Relaxed structures: SbSeI

In SbSeI, a fraction x of the Se atoms was replaced by S. Every composition used one cell of 12 atoms with 4 of these sites, and the atoms and the lattice relaxed.

Sb4Se3SI4 (Pm), relaxed in PBE+D3(BJ) (VASP):
{"group": "Pm", "cell": {"a": 8.58, "b": 4.096, "c": 10.341, "beta": 90.4}, "sites": [["I", "1a", 0.0081, 0, 0.3232], ["I", "1a", 0.5186, 0, 0.1711], ["I", "1b", 0.4873, 0.5, 0.8315], ["I", "1b", 0.9798, 0.5, 0.6731], ["S", "1a", 0.8444, 0, 0.9529], ["Sb", "1a", 0.1208, 0, 0.8722], ["Sb", "1a", 0.6239, 0, 0.6321], ["Sb", "1b", 0.3757, 0.5, 0.3702], ["Sb", "1b", 0.8739, 0.5, 0.1209], ["Se", "1a", 0.3293, 0, 0.5504], ["Se", "1b", 0.1699, 0.5, 0.0512], ["Se", "1b", 0.6682, 0.5, 0.4513]]}

SbSI (Pnma), relaxed in PBE+D3(BJ) (VASP):
{"group": "Pnma", "cell": {"a": 8.428, "b": 4.056, "c": 10.118}, "sites": [["I", "4c", 0.01, 0.75, 0.6711], ["S", "4c", 0.1581, 0.25, 0.9518], ["Sb", "4c", 0.1253, 0.75, 0.1237]]}
